Computed properties of Be8HfTi3 (Fmmm)

Be8HfTi3 was built from Be2Hf (P6/mmm) by replacing 75% of the Hf by Zr in an ordered pattern, then replacing Zr by Ti.

Our DFT code relaxed the cell in r2SCAN, with our DFT code's soft PAW datasets, plane waves to 500 eV, Gaussian smearing of 0.1 eV. That geometry also served for the hybrid HSE06 (our DFT code). A copy was also relaxed with PBEsol (VASP) and PBEsol+SOC (our DFT code).

Computing times, on virtual CPUs of a shared AMD EPYC server
Method | k-points | One run
r2SCAN (our DFT code) | 7×7×7 | 53 s on 1 CPU
r2SCAN (VASP) | 7×7×7 | not given
PBEsol (VASP) | 7×7×7 | not given
PBEsol+SOC (our DFT code) | 7×7×7 | 76 s on 1 CPU
r2SCAN-L (VASP) | 7×7×7 | not given
r2SCAN+SOC (our DFT code) | 7×7×7 | 58 s on 2 CPUs
HSE06 (our DFT code) | 7×7×7 | 48 s on 6 CPUs
HISS (our DFT code) | 7×7×7 | 47 s on 6 CPUs
One run is the wall time to compute the 12-atom cell from scratch, at fixed geometry with those k-points, plus any analysis of its bands, orbitals and charges, which differs between methods.

HSE06 tends to make a metal's bands too wide and its moments too large, so a GGA is often nearer to measurement. The density of states is a broadened average over interpolated bands, and can be 20% or more from the value at the Fermi level itself.

The crystal is orthorhombic (Fmmm). Its primitive cell in POSCAR format:
Be8HfTi3
1.0
-1.8647 -3.2298 -2.9526
1.8647 3.2298 -2.9526
5.5716 -3.2168 -2.9526
Be Ti Hf
8 3 1
Direct
0.5853 0.0853 0.8293
0.6029 0.6029 0.3365
0.0607 0.0607 0.3365
0.0853 0.5853 0.8293
0.4147 0.9147 0.1707
0.3971 0.3971 0.6635
0.9393 0.9393 0.6635
0.9147 0.4147 0.1707
0 0 0
0 0.5 0.5
0.5 0 0.5
0.5 0.5 0

Method | Formation energy (eV/atom) | Volume per atom (Å³) | Density of states within 0.4 eV of E_F (states/eV per atom)
r2SCAN | −0.163 | 11.81 | 0.57
HSE06 | n/a | n/a | 0.44
PBEsol | −0.135 | 11.60 | 0.62
PBEsol+SOC | −0.139 | 11.58 | 0.62

It has no band gap in r2SCAN, and the states at the Fermi level are mainly Ti d. It has none in HSE06 or HISS either.

At 0 K, the machine-learned potential PET-MAD-S 1.6 finds it unstable, with imaginary vibration at the zone centre (down to 142i cm⁻¹).